Relaxed structures: NbFeSb

In NbFeSb, every Sb atom was replaced by As or Bi. Each began in the structure of NbFeSb, and the atoms and the lattice relaxed within its symmetry.

NbFeSb (F-43m), relaxed in rSCAN (GPAW):
{"group": "F-43m", "cell": {"a": 5.919}, "sites": [["Fe", "4c", 0.25, 0.25, 0.25], ["Nb", "4a", 0, 0, 0], ["Sb", "4b", 0, 0, 0.5]]}

NbFeBi (F-43m), relaxed in rSCAN (GPAW):
{"group": "F-43m", "cell": {"a": 6.044}, "sites": [["Bi", "4b", 0, 0, 0.5], ["Fe", "4c", 0.25, 0.25, 0.25], ["Nb", "4a", 0, 0, 0]]}

NbFeBi (F-43m), held on the lattice of NbFeSb, spin-polarized, relaxed in PBEsol (VASP):
{"group": "F-43m", "cell": {"a": 5.888}, "sites": [["Bi", "4b", 0, 0, 0.5], ["Fe", "4c", 0.25, 0.25, 0.25], ["Nb", "4a", 0, 0, 0]]}

NbFeBi (F-43m), held on the lattice of NbFeSb, spin-polarized, relaxed in LDA (ABINIT):
{"group": "F-43m", "cell": {"a": 5.847}, "sites": [["Bi", "4b", 0, 0, 0.5], ["Fe", "4c", 0.25, 0.25, 0.25], ["Nb", "4a", 0, 0, 0]]}
